Computed properties of BaAg2GeS2Te2 (C2)

This crystal was modelled from BaAg2SiS2Te2 (C2) by replacing Si by Ge.

The geometry is from HSE06 (our DFT code, 420 eV cutoff) under symmetry constraints. Values from r2SCAN (our DFT code), r2SCAN+SOC (our DFT code) and the hybrid HISS+SOC (our DFT code) follow a separate relaxation.

Computing times, on virtual CPUs of a shared AMD EPYC server
Method | k-points | One run
HSE06 (our DFT code) | 5×5×5 | 1.9 min on 4 CPUs
HSE06 (VASP) | 3×3×3 | not given
r2SCAN (our DFT code) | 5×5×5 | 3 min on 1 CPU
SCAN+rVV10 (VASP) | 5×5×5 | not given
r2SCAN+SOC (our DFT code) | 5×5×5 | 2.8 min on 2 CPUs
HISS+SOC (our DFT code) | 3×3×3 | 3.2 min on 6 CPUs
One run is the wall time to compute the 8-atom cell from scratch, at fixed geometry with those k-points, plus any analysis of its bands, orbitals and charges, which differs between methods. Semilocal runs correct the energies, forces and stresses of HSE06 (VASP) and HISS+SOC (our DFT code) for a coarse k-mesh, and a single run's time leaves them out.

The formation energy's elemental references include the S8 molecule. HISS is a doubly range-separated hybrid on PBE, with exact exchange only at middle range.

The crystal is monoclinic, C2 (No. 5), with a = 10.021 Å, b = 8.460 Å, c = 7.171 Å, β = 130.6°. Its sites are Ge 2b (0, 0.136, 1/2); S 4c (0.3332, 0.491, 0.535); Ag 2a (0, 0.995, 0), 2a (0, 0.364, 0); Te 4c (0.2995, 0.814, 0.116); Ba 2b (0, 0.664, 1/2). Ba has 4 S at 3.32 to 3.51 and 4 Te at 3.59 to 3.63 Å; Ge has 2 S at 2.22 and 2 Te at 2.59 Å.

Property | HSE06 | r2SCAN | r2SCAN+SOC | HISS+SOC
Band gap (eV) | 1.26 | 0.66 | 0.65 | 1.57
Formation energy (eV/atom) | −0.748 | −0.757 | −0.753 | n/a
Volume per atom (Å³) | 28.85 | 28.46 | 28.45 | 28.47
Harmonic-mean electron mass (m_e) | n/a | 0.557 | 0.566 | 0.439
Harmonic-mean hole mass (m_e) | n/a | 0.59 | 0.59 | 0.46

In HSE06 the gap is direct. Local-orbital PBEsol+D3 in the program SIESTA disagrees on the volume per atom, giving 25.14 Å³. LDA in the program GPAW disagrees on the volume per atom, giving 25.77 Å³.

At 0 K, PBEsol in our DFT code finds it unstable, with imaginary vibration at the zone centre (down to 42i cm⁻¹).